Crystal record: RbNaAuSb (Ama2)

RbNaAuSb was modelled from RbKAuBi (Ama2) by replacing K by Na, then replacing Bi by Sb.

r2SCAN: meta-GGA DFT (our DFT code), gave the structure
HSE06: hybrid DFT (VASP), at the r2SCAN geometry
PBEsol: plane-wave DFT (our DFT code), relaxed for itself
PET-OMAD-S: machine-learned potential, relaxed for itself

Computing times, on virtual CPUs of a shared AMD EPYC server
Method | k-points | One run
r2SCAN (our DFT code) | 4×4×4 | 54 s on 1 CPU
PBEsol (our DFT code) | 4×4×4 | 32 s on 1 CPU
r2SCAN+D4 (our DFT code) | 4×4×4 | 24 s on 1 CPU
PBE0 (our DFT code) | 2×2×2 | 39 s on 1 CPU
HSE06 (VASP) | 2×2×2 | not given
PET-OMAD-S | n/a | under 1 s on 1 CPU
One run is the wall time to compute the 8-atom cell from scratch, at fixed geometry with those k-points, plus any analysis of its bands, orbitals and charges, which differs between methods.

Spin-orbit coupling is left out of the properties listed below, though the crystal holds Sb.

data_RbNaAuSb
_symmetry_space_group_name_H-M 'Ama2'
_symmetry_Int_Tables_number 40
_cell_length_a 6.619
_cell_length_b 7.601
_cell_length_c 10.377
_cell_angle_alpha 90
_cell_angle_beta 90
_cell_angle_gamma 90
loop_
_atom_site_label
_atom_site_fract_x
_atom_site_fract_y
_atom_site_fract_z
Na1 0.25 0.3185 0.1659
Rb1 0.75 0.1841 0.0029
Au1 0 0 0.3073
Sb1 0.25 0.2298 0.8381

Property | r2SCAN | HSE06 | PBEsol | PET-OMAD-S
Band gap (eV) | 1.08 | 1.28 | 0.77 | n/a
Formation energy (eV/atom) | −0.524 | n/a | −0.393 | −0.390
Volume per atom (Å³) | 32.63 | n/a | 31.41 | 31.26
Bulk modulus (GPa) | n/a | n/a | 20 | 19
Harmonic-mean hole mass (m_e) | 0.63 | n/a | 0.52 | n/a
Shear modulus (GPa) | n/a | n/a | 6 | 6
Debye temperature from elasticity (K) | n/a | n/a | 111 | 107

In r2SCAN the gap is direct; the valence edge is mainly Sb p; the conduction edge is mainly Na s and Rb s. PBE0 typically makes a semiconductor's gap 0.5 eV too wide. The hybrid PBE0 in our DFT code disagrees on the band gap, giving 1.89 eV.

At 0 K, r2SCAN finds no imaginary vibration at the zone centre.